Relaxed structures: C44H34N2O6

In C44H34N2O6, every O atom was replaced by S, Se or Te. Each began in the structure of C44H34N2O6, and the atoms and the lattice relaxed within its symmetry.

C44H34N2O6 (P-1), relaxed in rVV10 (our DFT code):
{"group": "P-1", "cell": {"a": 4.572, "b": 12.801, "c": 13.772, "alpha": 74.63, "beta": 87.07, "gamma": 89.61}, "sites": [["C", "2i", 0.0274, 0.7454, 0.4973], ["C", "2i", 0.0302, 0.4933, 0.2818], ["C", "2i", 0.033, 0.7013, 0.9328], ["C", "2i", 0.0515, 0.7497, 0.0913], ["C", "2i", 0.0752, 0.6402, 0.5596], ["C", "2i", 0.0882, 0.3944, 0.3473], ["C", "2i", 0.1447, 0.7658, 0.99], ["C", "2i", 0.1516, 0.3323, 0.8661], ["C", "2i", 0.1734, 0.3798, 0.0229], ["C", "2i", 0.1853, 0.1805, 0.4721], ["C", "2i", 0.1879, 0.4392, 0.6939], ["C", "2i", 0.19, 0.7811, 0.4069], ["C", "2i", 0.266, 0.3978, 0.9215], ["C", "2i", 0.2868, 0.5691, 0.5306], ["C", "2i", 0.3159, 0.3253, 0.3166], ["C", "2i", 0.3425, 0.4649, 0.5981], ["C", "2i", 0.3861, 0.9837, 0.7655], ["C", "2i", 0.3924, 0.713, 0.376], ["C", "2i", 0.4082, 0.0921, 0.2746], ["C", "2i", 0.4444, 0.6065, 0.4342], ["C", "2i", 0.445, 0.853, 0.6539], ["C", "2i", 0.4667, 0.9671, 0.1592], ["H", "2i", 0.1131, 0.7115, 0.855], ["H", "2i", 0.1392, 0.7977, 0.1376], ["H", "2i", 0.1535, 0.518, 0.2098], ["H", "2i", 0.1592, 0.8634, 0.361], ["H", "2i", 0.1876, 0.9387, 0.8019], ["H", "2i", 0.2161, 0.0462, 0.3155], ["H", "2i", 0.256, 0.8043, 0.6924], ["H", "2i", 0.2629, 0.4289, 0.0679], ["H", "2i", 0.2675, 0.922, 0.1943], ["H", "2i", 0.3101, 0.8275, 0.9568], ["H", "2i", 0.3124, 0.0481, 0.7015], ["H", "2i", 0.3264, 0.155, 0.2107], ["H", "2i", 0.3762, 0.9133, 0.5868], ["H", "2i", 0.3873, 0.0888, 0.8682], ["H", "2i", 0.398, 0.0299, 0.0931], ["H", "2i", 0.4185, 0.4631, 0.8848], ["H", "2i", 0.4837, 0.2552, 0.6944], ["N", "2i", 0.3488, 0.2212, 0.3802], ["O", "2i", 0.2223, 0.0871, 0.5235], ["O", "2i", 0.2499, 0.3446, 0.7649], ["O", "2i", 0.4705, 0.3565, 0.2376]]}

C44H34N2S6 (P-1), relaxed in LDA (CP2K):
{"group": "P-1", "cell": {"a": 4.084, "b": 13.127, "c": 15.873, "alpha": 109.67, "beta": 95.62, "gamma": 93.89}, "sites": [["C", "2i", 0.0243, 0.4117, 0.6657], ["C", "2i", 0.0286, 0.3562, 0.9999], ["C", "2i", 0.0353, 0.4861, 0.2804], ["C", "2i", 0.067, 0.7352, 0.4779], ["C", "2i", 0.1065, 0.7971, 0.9202], ["C", "2i", 0.1135, 0.2952, 0.1258], ["C", "2i", 0.1157, 0.6286, 0.4252], ["C", "2i", 0.1429, 0.2022, 0.5575], ["C", "2i", 0.187, 0.371, 0.085], ["C", "2i", 0.1933, 0.7351, 0.0458], ["C", "2i", 0.2115, 0.3452, 0.7046], ["C", "2i", 0.2283, 0.4207, 0.3117], ["C", "2i", 0.2356, 0.7793, 0.5647], ["C", "2i", 0.2574, 0.8124, 0.0062], ["C", "2i", 0.3006, 0.108, 0.7198], ["C", "2i", 0.3084, 0.5627, 0.4611], ["C", "2i", 0.3285, 0.9641, 0.7919], ["C", "2i", 0.3597, 0.4559, 0.4053], ["C", "2i", 0.4238, 0.7173, 0.5998], ["C", "2i", 0.4552, 0.6075, 0.5531], ["C", "2i", 0.4848, 0.9659, 0.2499], ["C", "2i", 0.4938, 0.1829, 0.6839], ["H", "2i", 0.0693, 0.5401, 0.7904], ["H", "2i", 0.0808, 0.4161, 0.9677], ["H", "2i", 0.102, 0.0581, 0.6669], ["H", "2i", 0.1236, 0.909, 0.7446], ["H", "2i", 0.1597, 0.8562, 0.8874], ["H", "2i", 0.1797, 0.1579, 0.7766], ["H", "2i", 0.2143, 0.8642, 0.6034], ["H", "2i", 0.2167, 0.0143, 0.8505], ["H", "2i", 0.273, 0.9171, 0.2013], ["H", "2i", 0.3211, 0.7438, 0.1121], ["H", "2i", 0.3287, 0.7582, 0.2621], ["H", "2i", 0.3679, 0.4419, 0.1203], ["H", "2i", 0.373, 0.0176, 0.308], ["H", "2i", 0.3757, 0.8643, 0.3714], ["H", "2i", 0.4327, 0.8843, 0.0419], ["H", "2i", 0.4369, 0.2417, 0.3339], ["H", "2i", 0.4927, 0.9128, 0.8149], ["N", "2i", 0.28, 0.2465, 0.6472], ["S", "2i", 0.2283, 0.0794, 0.4936], ["S", "2i", 0.321, 0.3005, 0.23], ["S", "2i", 0.3316, 0.3829, 0.8151]]}

C44H34N2Se6 (P-1), relaxed in LDA (CP2K):
{"group": "P-1", "cell": {"a": 4.056, "b": 13.357, "c": 16.414, "alpha": 110.17, "beta": 96.13, "gamma": 95.5}, "sites": [["C", "2i", 0.0049, 0.5841, 0.3333], ["C", "2i", 0.0103, 0.6513, 0.9958], ["C", "2i", 0.0441, 0.2813, 0.1215], ["C", "2i", 0.0579, 0.4818, 0.2821], ["C", "2i", 0.0586, 0.7263, 0.4751], ["C", "2i", 0.1271, 0.6236, 0.4235], ["C", "2i", 0.1326, 0.2134, 0.5632], ["C", "2i", 0.1422, 0.3583, 0.0867], ["C", "2i", 0.1686, 0.7631, 0.5653], ["C", "2i", 0.1729, 0.3523, 0.706], ["C", "2i", 0.1932, 0.8073, 0.9271], ["C", "2i", 0.2373, 0.4185, 0.315], ["C", "2i", 0.2404, 0.9667, 0.7788], ["C", "2i", 0.2413, 0.118, 0.7206], ["C", "2i", 0.2481, 0.7391, 0.0448], ["C", "2i", 0.3137, 0.5601, 0.4604], ["C", "2i", 0.3356, 0.7012, 0.6015], ["C", "2i", 0.3362, 0.8179, 0.0107], ["C", "2i", 0.3793, 0.4568, 0.406], ["C", "2i", 0.4268, 0.6014, 0.5527], ["C", "2i", 0.4437, 0.0405, 0.7448], ["C", "2i", 0.4504, 0.1948, 0.6911], ["H", "2i", 0.0191, 0.9197, 0.7312], ["H", "2i", 0.0361, 0.0712, 0.6674], ["H", "2i", 0.0516, 0.5466, 0.787], ["H", "2i", 0.0595, 0.4104, 0.977], ["H", "2i", 0.1064, 0.8404, 0.6063], ["H", "2i", 0.1245, 0.1651, 0.7767], ["H", "2i", 0.1444, 0.0121, 0.8392], ["H", "2i", 0.2669, 0.8678, 0.8991], ["H", "2i", 0.3369, 0.9149, 0.2059], ["H", "2i", 0.3382, 0.4262, 0.1235], ["H", "2i", 0.3699, 0.7439, 0.109], ["H", "2i", 0.3782, 0.7453, 0.2531], ["H", "2i", 0.3798, 0.7309, 0.6728], ["H", "2i", 0.3885, 0.9083, 0.7932], ["H", "2i", 0.4062, 0.8496, 0.3594], ["H", "2i", 0.4518, 0.0079, 0.3133], ["H", "2i", 0.475, 0.1131, 0.9512], ["N", "2i", 0.2465, 0.2556, 0.6519], ["Se", "2i", 0.2395, 0.0808, 0.4955], ["Se", "2i", 0.2646, 0.2791, 0.2299], ["Se", "2i", 0.2846, 0.3945, 0.8252]]}
